Relaxed structures: Ta2WC3

A uniaxial stress strained Ta2WC3 along [010]. Positive strain is tensile. Indices refer to the conventional cell of the ordered crystal (C2/m). On the cubic axes of the simpler crystal in which Ta and W aren't told apart, [010] is of the type <110>. The atoms and the rest of the lattice relaxed, so that the only stress is the imposed one.

Ta2WC3 (C2/m), -2.4% uniaxial strain along [010], relaxed in PBEsol:
{"group": "C2/m", "cell": {"a": 13.613, "b": 3.045, "c": 6.295, "beta": 103.16}, "sites": [["C", "4i", 0.0006, 0.5, 0.2504], ["C", "4i", 0.1665, 0, 0.0848], ["C", "4i", 0.1676, 0, 0.58], ["Ta", "2a", 0, 0, 0], ["Ta", "2c", 0, 0, 0.5], ["Ta", "4i", 0.1676, 0.5, 0.8323], ["W", "4i", 0.1664, 0.5, 0.3323]]}

Ta2WC3 (C2/m), -1.2% uniaxial strain along [010], relaxed in PBEsol:
{"group": "C2/m", "cell": {"a": 13.595, "b": 3.083, "c": 6.257, "beta": 103.1}, "sites": [["C", "4i", 0.0007, 0.5, 0.2504], ["C", "4i", 0.1667, 0, 0.0848], ["C", "4i", 0.1675, 0, 0.5801], ["Ta", "2a", 0, 0, 0], ["Ta", "2c", 0, 0, 0.5], ["Ta", "4i", 0.1674, 0.5, 0.8324], ["W", "4i", 0.1665, 0.5, 0.3323]]}

Ta2WC3 (C2/m), +1.2% uniaxial strain along [010], relaxed in PBEsol:
{"group": "C2/m", "cell": {"a": 13.556, "b": 3.157, "c": 6.189, "beta": 103.07}, "sites": [["C", "4i", 0.0009, 0.5, 0.2504], ["C", "4i", 0.1668, 0, 0.0852], ["C", "4i", 0.1673, 0, 0.5806], ["Ta", "2a", 0, 0, 0], ["Ta", "2c", 0, 0, 0.5], ["Ta", "4i", 0.1672, 0.5, 0.8325], ["W", "4i", 0.167, 0.5, 0.3332]]}

Ta2WC3 (C2/m), +2.4% uniaxial strain along [010], relaxed in PBEsol:
{"group": "C2/m", "cell": {"a": 13.537, "b": 3.195, "c": 6.158, "beta": 103.04}, "sites": [["C", "4i", 0.0009, 0.5, 0.2504], ["C", "4i", 0.1669, 0, 0.0853], ["C", "4i", 0.1673, 0, 0.5807], ["Ta", "2a", 0, 0, 0], ["Ta", "2c", 0, 0, 0.5], ["Ta", "4i", 0.167, 0.5, 0.8324], ["W", "4i", 0.1668, 0.5, 0.3333]]}

Ta2WC3 (C2/m), +2.4% uniaxial strain along [010], other dimensions held, relaxed in PBEsol:
{"group": "C2/m", "cell": {"a": 13.574, "b": 3.195, "c": 6.222, "beta": 103.08}, "sites": [["C", "4i", 0.0009, 0.5, 0.2504], ["C", "4i", 0.1669, 0, 0.0852], ["C", "4i", 0.1673, 0, 0.5808], ["Ta", "2a", 0, 0, 0], ["Ta", "2c", 0, 0, 0.5], ["Ta", "4i", 0.1671, 0.5, 0.8323], ["W", "4i", 0.1669, 0.5, 0.3335]]}
